Relaxed structures: Mn2AlB2

In Mn2AlB2, every B atom was replaced by C, P or Ga. Each began in the structure of Mn2AlB2, and the atoms and the lattice relaxed within its symmetry.

Mn2AlP2 (Cmmm), spin-polarized, unstable to distortion according to a learned potential, relaxed in PBE (Quantum ESPRESSO) (doubtful):
{"group": "Cmmm", "cell": {"a": 3.734, "b": 15.708, "c": 2.709}, "sites": [["Al", "2a", 0, 0, 0], ["Mn", "4j", 0, 0.3018, 0.5], ["P", "4i", 0, 0.1617, 0]]}

Mn2AlGa2 (Cmmm), spin-polarized, unstable to distortion according to a learned potential, relaxed in PBE (Quantum ESPRESSO) (doubtful):
{"group": "Cmmm", "cell": {"a": 3.832, "b": 13.7, "c": 2.752}, "sites": [["Al", "2a", 0, 0, 0], ["Ga", "4i", 0, 0.1897, 0], ["Mn", "4j", 0, 0.402, 0.5]]}
